ZnCdSc4O8 (R3m)

This crystal was built from CdGa2O4 (R3m; itself made from MgGa2O4 by substitution) by replacing Ga by Sc, then replacing 50% of the Cd by Zn in an ordered pattern.

Method
VASP relaxed the cell in PBEsol, with PBE PAW potentials (O, Sc_sv, Zn, Cd), a 520 eV cutoff, Gaussian smearing of 0.02 eV. That geometry also served for mBJ (VASP). A copy was also relaxed with the machine-learned potential MACE-MPA-0.

Computing times, on virtual CPUs of a shared server
Method | k-points | One run
PBEsol (VASP) | 5×5×5 | 4.9 min on 1 CPU
mBJ (VASP) | 5×5×5 | 5.4 min on 2 CPUs
MACE-MPA-0 | n/a | under 1 s on 1 CPU
One run is the wall time to compute the 14-atom cell from scratch, at fixed geometry with those k-points, plus any analysis of its bands, orbitals and charges, which differs between methods.

Properties
Band gap (eV): PBEsol gives 3.24, mBJ gives 5.09
Formation energy (eV/atom): PBEsol gives −2.859, MACE-MPA-0 gives −2.926
Volume per atom (Å³): PBEsol gives 12.58, MACE-MPA-0 gives 13.14
Bulk modulus (GPa): MACE-MPA-0 gives 115
Harmonic-mean electron mass (m_e): PBEsol gives 0.508

In PBEsol the valence edge is mainly O p.

Stability
At 0 K, MACE-MPA-0 finds no imaginary vibration at the zone centre.

Structure
The crystal is trigonal, R3m (No. 160, hexagonal axes), with a = 6.296 Å, c = 15.387 Å. Its sites are O 9b (0.5089, 0.0178, 0.2719), 3a (0, 0, 0.7407), 3a (0, 0, 0.2734), 9b (0.1757, 0.3514, 0.0806); Sc 9b (0.0088, 0.5044, 0.0028), 3a (0, 0, 0.0456); Zn 3a (0, 0, 0.8641); Cd 3a (0, 0, 0.5102). Sc has 6 O at 1.99 to 2.38 Å; Zn has 4 O at 1.90 to 2.07 Å; Cd has 6 O at 2.27 to 2.41 Å.